Orthorhombic YAgTeS from first principles

This crystal was modelled from YAgS2 (P-421m) by replacing 50% of the S by Te in an ordered pattern.

Method
VASP relaxed the cell in r2SCAN, with PBE PAW potentials (S, Y_sv, Ag, Te), a 450 eV cutoff, Gaussian smearing of 0.02 eV. That geometry also served for the hybrid HSE06 (VASP). A copy was also relaxed with PBEsol (GPAW).

Computing times, on virtual CPUs of a shared Intel Xeon server
Method | k-points | One run
r2SCAN (VASP) | 4×4×7 | not given
r2SCAN (GPAW) | 4×4×7 | 5.3 min on 8 CPUs
PBEsol (GPAW) | 4×4×7 | 1.8 min on 2 CPUs
rSCAN (VASP) | 4×4×7 | not given
DD-r2SCANH (VASP) | 3×3×4 | not given
HSE06 (VASP) | 3×3×4 | not given
One run is the wall time to compute the 8-atom cell from scratch, at fixed geometry with those k-points, plus any analysis of its bands, orbitals and charges, which differs between methods. One run of DD-r2SCANH (VASP) leaves out the run for its permittivity.

Spin-orbit coupling is left out of the properties listed below, though the crystal holds Te. The formation energy's elemental references include the S8 molecule.

Properties
Property | r2SCAN | HSE06 | PBEsol
Band gap (eV) | 0.79 | 1.26 | 0.51
Formation energy (eV/atom) | −1.316 | n/a | −1.126
Volume per atom (Å³) | 25.43 | n/a | 24.09
Harmonic-mean electron mass (m_e) | 0.347 | n/a | 0.348
Harmonic-mean hole mass (m_e) | 0.50 | n/a | n/a

In r2SCAN the gap is direct; the valence edge is mainly S p, Ag d and Te p; the conduction edge is mainly Y d and Ag s.

Stability
At 0 K, r2SCAN finds a vibration that is very soft or unstable. Its r2SCAN energy of mixing from YAgS2 and YAgTe2 in the P-421m structure is +27 meV/atom.

Structure
The crystal is orthorhombic (Cmm2). Its primitive cell in extended XYZ format, in Å:
8
Lattice="6.9383 -0.5501 0 -0.5501 6.9383 0 0 0 4.2535" pbc="T T T"
Te 1.907 1.287 2.963
Te 4.481 5.101 2.963
S 0.984 4.728 1.034
S 5.405 1.66 1.034
Y 3.469 -0.275 0.827
Y -0.275 3.469 3.192
Ag 0 0 0.374
Ag 3.194 3.194 0.374